Relaxed structures: Ga6As5Sb

One point defect at a time was put into Ga6As5Sb: Ga vacancy (site 3 of 4); As interstitial. The perfect cell has 24 atoms. Its lattice was held, and the atoms relaxed.

A neutral Ga vacancy (site 3 of 4) in Ga6As5Sb (R3), 24-atom cell, relaxed in PBEsol (VASP):
23
Lattice="-3.5005 -6.0631 0 3.5005 -6.0631 0 0 4.042 13.3264" pbc="T T T"
As -1.148 -6.093 2.476
As 2.35 -4.011 2.476
As -1.202 -2.022 2.476
Ga 0 -4.042 3.223
Ga 0 0 3.298
Ga 0 -8.084 3.404
Sb 0 -4.042 5.841
As 0 0 5.808
As 0 -8.084 5.887
Ga -1.25 -6.166 6.82
Ga 2.465 -4.063 6.82
Ga -1.214 -1.897 6.82
As -1.094 -5.897 9.239
As 2.154 -4.062 9.239
As -1.06 -2.167 9.239
Ga 0 -8.084 9.802
Ga 0 0 9.965
As 0 -4.042 12.156
Sb 0 -8.084 12.456
As 0 0 12.487
Ga -1.165 -5.866 13.316
Ga 2.162 -4.14 13.316
Ga -0.997 -2.121 13.316

A neutral As interstitial in Ga6As5Sb (R3), 24-atom cell, relaxed in PBEsol (VASP):
25
Lattice="-3.5005 -6.0631 0 3.5005 -6.0631 0 0 4.042 13.3264" pbc="T T T"
Ga 2.114 -8.121 0.101
Ga -1.192 -6.007 0.149
Ga 2.129 -3.838 0.085
As 2.18 -3.976 2.525
As -1.328 -2.012 2.537
As -1.301 -6.047 2.598
Ga -0.135 -4.005 3.344
Ga -0.189 0.034 3.305
Ga -0.129 -8.075 3.39
As -0.142 -8.101 5.835
As -0.273 0.043 5.774
Sb -0.18 -3.995 5.958
Ga -1.478 -6.204 6.527
Ga 2.294 -4.01 6.797
Ga -1.412 -1.852 6.79
As 0.2 -5.884 8.736
As 1.528 -1.01 8.809
As -1.208 -2.082 9.242
As 2.475 -4.005 9.26
Ga 0.043 -8.067 10.076
Ga 0.135 -3.941 10.117
Ga -0.189 -0.02 10.168
As -0.138 -3.955 12.545
Sb -0.151 -7.997 12.621
As -0.154 0.056 12.602
